Relaxed structures: AlH3

A uniaxial stress strained AlH3 along [0001]. Positive strain is tensile. The atoms and the rest of the lattice relaxed, so that the only stress is the imposed one.

AlH3 (R-3c), -2% uniaxial strain along [0001], relaxed in PBE (VASP) (doubtful):
{"group": "R-3c", "cell": {"a": 4.503, "c": 11.596}, "sites": [["Al", "6b", 0, 0, 0], ["H", "18e", 0, 0.373, 0.75]]}

AlH3 (R-3c), -2% uniaxial strain along [0001], relaxed in r2SCAN (GPAW):
{"group": "R-3c", "cell": {"a": 4.431, "c": 11.52}, "sites": [["Al", "6b", 0, 0, 0], ["H", "18e", 0, 0.3679, 0.75]]}

AlH3 (R-3c), -2% uniaxial strain along [0001], relaxed in LDA (SIESTA):
{"group": "R-3c", "cell": {"a": 4.3, "c": 11.507}, "sites": [["Al", "6b", 0, 0, 0], ["H", "18e", 0, 0.3311, 0.25]]}

AlH3 (R-3c), -1% uniaxial strain along [0001], relaxed in PBE (VASP) (doubtful):
{"group": "R-3c", "cell": {"a": 4.488, "c": 11.714}, "sites": [["Al", "6b", 0, 0, 0], ["H", "18e", 0, 0.3725, 0.25]]}

AlH3 (R-3c), -1% uniaxial strain along [0001], relaxed in r2SCAN (GPAW):
{"group": "R-3c", "cell": {"a": 4.418, "c": 11.638}, "sites": [["Al", "6b", 0, 0, 0], ["H", "18e", 0, 0.3676, 0.25]]}

AlH3 (R-3c), -1% uniaxial strain along [0001], relaxed in LDA (SIESTA):
{"group": "R-3c", "cell": {"a": 4.289, "c": 11.624}, "sites": [["Al", "6b", 0, 0, 0], ["H", "18e", 0, 0.3311, 0.25]]}

AlH3 (R-3c), +1% uniaxial strain along [0001], relaxed in PBE (VASP) (doubtful):
{"group": "R-3c", "cell": {"a": 4.463, "c": 11.951}, "sites": [["Al", "6b", 0, 0, 0], ["H", "18e", 0, 0.3723, 0.75]]}

AlH3 (R-3c), +1% uniaxial strain along [0001], relaxed in r2SCAN (GPAW):
{"group": "R-3c", "cell": {"a": 4.392, "c": 11.873}, "sites": [["Al", "6b", 0, 0, 0], ["H", "18e", 0, 0.3671, 0.75]]}

AlH3 (R-3c), +1% uniaxial strain along [0001], relaxed in LDA (SIESTA):
{"group": "R-3c", "cell": {"a": 4.272, "c": 11.859}, "sites": [["Al", "6b", 0, 0, 0], ["H", "18e", 0, 0.3318, 0.25]]}

AlH3 (R-3c), +2% uniaxial strain along [0001], relaxed in PBE (VASP) (doubtful):
{"group": "R-3c", "cell": {"a": 4.452, "c": 12.069}, "sites": [["Al", "6b", 0, 0, 0], ["H", "18e", 0, 0.3723, 0.75]]}

AlH3 (R-3c), +2% uniaxial strain along [0001], relaxed in PBEsol (GPAW):
{"group": "R-3c", "cell": {"a": 4.306, "c": 12.005}, "sites": [["Al", "6b", 0, 0, 0], ["H", "18e", 0, 0.344, 0.25]]}

AlH3 (R-3c), +2% uniaxial strain along [0001], relaxed in r2SCAN (GPAW):
{"group": "R-3c", "cell": {"a": 4.381, "c": 11.99}, "sites": [["Al", "6b", 0, 0, 0], ["H", "18e", 0, 0.367, 0.25]]}

AlH3 (R-3c), +2% uniaxial strain along [0001], relaxed in LDA (SIESTA):
{"group": "R-3c", "cell": {"a": 4.265, "c": 11.976}, "sites": [["Al", "6b", 0, 0, 0], ["H", "18e", 0, 0.3322, 0.75]]}

AlH3 (R-3c), +2% uniaxial strain along [0001], other dimensions held, relaxed in PBE (VASP) (doubtful):
{"group": "R-3c", "cell": {"a": 4.475, "c": 12.069}, "sites": [["Al", "6b", 0, 0, 0], ["H", "18e", 0, 0.3756, 0.25]]}

AlH3 (R-3c), +2% uniaxial strain along [0001], other dimensions held, relaxed in r2SCAN (GPAW):
{"group": "R-3c", "cell": {"a": 4.404, "c": 11.99}, "sites": [["Al", "6b", 0, 0, 0], ["H", "18e", 0, 0.37, 0.25]]}

AlH3 (R-3c), +2% uniaxial strain along [0001], other dimensions held, relaxed in LDA (SIESTA):
{"group": "R-3c", "cell": {"a": 4.281, "c": 11.976}, "sites": [["Al", "6b", 0, 0, 0], ["H", "18e", 0, 0.3341, 0.25]]}
